Cubic Mg4Ag3Au from first principles

Mg4Ag3Au was modelled from MgAu (Pm-3m) by replacing 75% of the Au by Ag in an ordered pattern.

We optimised the atoms and lattice with plane-wave PBEsol in VASP, keeping the symmetry. For comparison we relaxed it with the machine-learned potential SevenNet-l3i5.

Computing times, on virtual CPUs of a shared server
Method | k-points | One run
PBEsol (VASP) | 8×8×8 | 65 s on 1 CPU
r2SCAN (VASP) | 8×8×8 | 3.5 min on 1 CPU
SevenNet-l3i5 | n/a | under 1 s on 1 CPU
One run is the wall time to compute the 8-atom cell from scratch, at fixed geometry with those k-points, plus any analysis of its bands, orbitals and charges, which differs between methods.

The density of states is a broadened average over interpolated bands, and can be 20% or more from the value at the Fermi level itself. PBEsol: This metal's shear constants change too much with the k-mesh or smearing to give.

data_Mg4Ag3Au
_symmetry_space_group_name_H-M 'Im-3m'
_symmetry_Int_Tables_number 229
_cell_length_a 6.545
_cell_length_b 6.545
_cell_length_c 6.545
_cell_angle_alpha 90
_cell_angle_beta 90
_cell_angle_gamma 90
loop_
_atom_site_label
_atom_site_fract_x
_atom_site_fract_y
_atom_site_fract_z
Mg1 0.25 0.25 0.25
Ag1 0 0 0.5
Au1 0 0 0

Property | Method and value
Formation energy (eV/atom) | PBEsol gives −0.344, SevenNet-l3i5 gives −0.328
Volume per atom (Å³) | PBEsol gives 17.53, SevenNet-l3i5 gives 18.45
Bulk modulus (GPa) | PBEsol gives 78, SevenNet-l3i5 gives 66
Density of states within 0.4 eV of E_F (states/eV per atom) | PBEsol gives 0.29

It has no band gap in PBEsol.

At 0 K, PBEsol finds no imaginary vibration at the zone centre, though SevenNet-l3i5 finds a vibration that is very soft or unstable. Its PBEsol energy of mixing from MgAu and MgAg in the Pm-3m structure is −4 meV/atom.